Relaxed structures: CsSnBr3

Superlattices of CsSnBr3 and CsGeBr3 were built with (001) interfaces. Each has n planes of Sn and then n of Ge, and n was varied. Indices refer to the conventional cell of the ordered crystal (Pm-3m). Each stands free: its atoms and lattice relaxed, so the two kinds of layer share one in-plane lattice. The two pure crystals are given unstrained, in the same structure.

Cs2SnGeBr6 (P4/mmm), 1 + 1 superlattice, unstable to distortion according to a learned potential, relaxed in r2SCAN (VASP):
{"group": "P4/mmm", "cell": {"a": 5.687, "c": 11.39}, "sites": [["Br", "2e", 0, 0.5, 0.5], ["Br", "2f", 0, 0.5, 0], ["Br", "2h", 0.5, 0.5, 0.2416], ["Cs", "2g", 0, 0, 0.2415], ["Ge", "1c", 0.5, 0.5, 0], ["Sn", "1d", 0.5, 0.5, 0.5]]}

Cs2SnGeBr6 (P4/mmm), 1 + 1 superlattice, unstable to distortion according to a learned potential, relaxed in PBEsol (VASP):
{"group": "P4/mmm", "cell": {"a": 5.62, "c": 11.267}, "sites": [["Br", "2e", 0, 0.5, 0.5], ["Br", "2f", 0, 0.5, 0], ["Br", "2h", 0.5, 0.5, 0.2417], ["Cs", "2g", 0, 0, 0.2406], ["Ge", "1c", 0.5, 0.5, 0], ["Sn", "1d", 0.5, 0.5, 0.5]]}

Cs2SnGeBr6 (P4/mmm), 2 + 2 superlattice, unstable to distortion according to a learned potential, relaxed in r2SCAN (VASP) (doubtful: differences from other cells or methods may come from unequal k-meshes, smearings or other settings):
{"group": "P4/mmm", "cell": {"a": 5.714, "c": 22.774}, "sites": [["Br", "1c", 0.5, 0.5, 0], ["Br", "1d", 0.5, 0.5, 0.5], ["Br", "2h", 0.5, 0.5, 0.2414], ["Br", "4i", 0, 0.5, 0.122], ["Br", "4i", 0, 0.5, 0.3742], ["Cs", "1a", 0, 0, 0], ["Cs", "1b", 0, 0, 0.5], ["Cs", "2g", 0, 0, 0.2404], ["Ge", "2h", 0.5, 0.5, 0.1217], ["Sn", "2h", 0.5, 0.5, 0.3717]]}

Cs2SnGeBr6 (P4/mmm), 2 + 2 superlattice, unstable to distortion according to a learned potential, relaxed in PBEsol (VASP) (doubtful: differences from other cells or methods may come from unequal k-meshes, smearings or other settings):
{"group": "P4/mmm", "cell": {"a": 5.643, "c": 22.485}, "sites": [["Br", "1c", 0.5, 0.5, 0], ["Br", "1d", 0.5, 0.5, 0.5], ["Br", "2h", 0.5, 0.5, 0.2422], ["Br", "4i", 0, 0.5, 0.1212], ["Br", "4i", 0, 0.5, 0.3739], ["Cs", "1a", 0, 0, 0], ["Cs", "1b", 0, 0, 0.5], ["Cs", "2g", 0, 0, 0.2375], ["Ge", "2h", 0.5, 0.5, 0.1208], ["Sn", "2h", 0.5, 0.5, 0.3711]]}

CsGeBr3 (Pm-3m), unstable to distortion according to a learned potential, relaxed in r2SCAN (VASP):
{"group": "Pm-3m", "cell": {"a": 5.531}, "sites": [["Br", "3c", 0, 0.5, 0.5], ["Cs", "1a", 0, 0, 0], ["Ge", "1b", 0.5, 0.5, 0.5]]}

CsGeBr3 (Pm-3m), unstable to distortion according to a learned potential, relaxed in PBEsol (VASP):
{"group": "Pm-3m", "cell": {"a": 5.464}, "sites": [["Br", "3c", 0, 0.5, 0.5], ["Cs", "1a", 0, 0, 0], ["Ge", "1b", 0.5, 0.5, 0.5]]}
